Crystal record: MoAu5 (P-62m)

MoAu5 was derived from MoPd5 (P-62m) by replacing Pd by Au.

r2SCAN: meta-GGA DFT (our DFT code), gave the structure
HISS: hybrid DFT (our DFT code), relaxed for itself
PBEsol: plane-wave DFT (our DFT code), relaxed for itself
PBEsol+SOC: plane-wave DFT (VASP), at the r2SCAN geometry

Computing times, on virtual CPUs of a shared AMD EPYC server
Method | k-points | One run
r2SCAN (our DFT code) | 9×9×8 | 1.8 min on 1 CPU
PBEsol (our DFT code) | 9×9×8 | 62 s on 1 CPU
PBEsol+SOC (VASP) | 9×9×8 | not given
MS-B86bl (VASP) | 9×9×8 | not given
r2SCAN (our DFT code, second run) | 9×9×8 | 83 s on 2 CPUs
HISS (our DFT code) | 7×7×7 | 84 s on 8 CPUs
PBEsol+DMFT (w2dynamics) | 10×12×12 | not given
One run is the wall time to compute the 6-atom cell from scratch, at fixed geometry with those k-points, plus any analysis of its bands, orbitals and charges, which differs between methods. DMFT's k-points and times are for primitive cells, which can have fewer atoms, and one run covers its bands and all the iterations of its loop.

r2SCAN tends to overstate a metal's moments. HISS tends to make a metal's bands too wide and its moments too large, so a GGA is often nearer to measurement. HISS is a doubly range-separated hybrid on PBE, with exact exchange only at middle range. The density of states is a broadened average over interpolated bands, and can be 20% or more from the value at the Fermi level itself. The spins were started parallel, and another order may lie lower.

{"space_group": "P-62m (No. 189)", "abc_angstrom": [4.948, 4.948, 4.869], "angles": [90, 90, 120], "sites": [["Mo", "1a", 0, 0, 0], ["Au", "2c", 0.3333, 0.6667, 0], ["Au", "3g", 0, 0.3222, 0.5]]}

At 0 K, PBEsol finds no imaginary vibration at the zone centre. In r2SCAN it is unstable against its elements.

Property | Method and value
Formation energy (eV/atom) | r2SCAN gives 0.202, PBEsol gives 0.181
Spin moment per atom (μB) | r2SCAN gives 0.18, HISS gives 0.24, PBEsol gives 0.14, PBEsol+SOC gives 0.14
Volume per atom (Å³) | r2SCAN gives 17.21, HISS gives 17.19, PBEsol gives 16.70
Bulk modulus (GPa) | r2SCAN gives 167, PBEsol gives 193
Density of states at E_F (states/eV per atom) | r2SCAN gives 0.41, HISS gives 0.36, PBEsol gives 0.51, PBEsol+SOC gives 0.53
Shear modulus (GPa) | r2SCAN gives 43, PBEsol gives 54

It has no band gap in r2SCAN, and the states at the Fermi level are mainly Mo d and Au d. It has none in HISS either. The machine-learned potential SevenNet-l3i5 disagrees on the shear modulus, giving 18 GPa. Dynamical mean-field theory (PBEsol+DMFT in w2dynamics; U = 3.2 eV and J = 0.53 eV on Mo d) describes the paramagnet at 600 K. Such results depend on U and J. The paramagnet is a metal whose quasiparticles are damped, so its mass enhancement is rough. It has a mass enhancement of 2.0 and unscreened d moments of up to 1.1 μB.